Computed properties of Ti6ZnSn (P-6m2)

The starting structure is that of Ti3In (P6_3/mmc), with In replaced by equal parts of Zn and Sn in one ordered arrangement.

How was it computed?
PBEsol: plane-wave DFT (VASP), gave the structure
PET-OMAD-S: machine-learned potential, relaxed for itself

Computing times, on virtual CPUs of a shared server
Method | k-points | One run
PBEsol (VASP) | 5×5×6 | 90 s on 1 CPU
r2SCAN+rVV10 (VASP) | 5×5×6 | 6.6 min on 1 CPU
HSE06 (VASP) | 3×3×3 | 9.8 min on 2 CPUs
PET-OMAD-S | n/a | under 1 s on 1 CPU
One run is the wall time to compute the 8-atom cell from scratch, at fixed geometry with those k-points, plus any analysis of its bands, orbitals and charges, which differs between methods.

What does the calculation predict?
Method | Formation energy (eV/atom) | Volume per atom (Å³) | Bulk modulus (GPa) | Highest TO phonon at Γ (cm⁻¹)
PBEsol | −0.230 | 16.53 | 123 | 281
PET-OMAD-S | −0.215 | 16.56 | 117 | 273

It has no band gap in PBEsol.

What is known of its stability?
At 0 K, PBEsol finds no imaginary vibration at the zone centre.

Where are the atoms?
data_Ti6ZnSn
_symmetry_space_group_name_H-M 'P-6m2'
_symmetry_Int_Tables_number 187
_cell_length_a 5.718
_cell_length_b 5.718
_cell_length_c 4.671
_cell_angle_alpha 90
_cell_angle_beta 90
_cell_angle_gamma 120
loop_
_atom_site_label
_atom_site_fract_x
_atom_site_fract_y
_atom_site_fract_z
Ti1 0.5012 0.0024 0
Ti2 0.1666 0.3331 0.5
Zn1 0.6667 0.3333 0.5
Sn1 0 0 0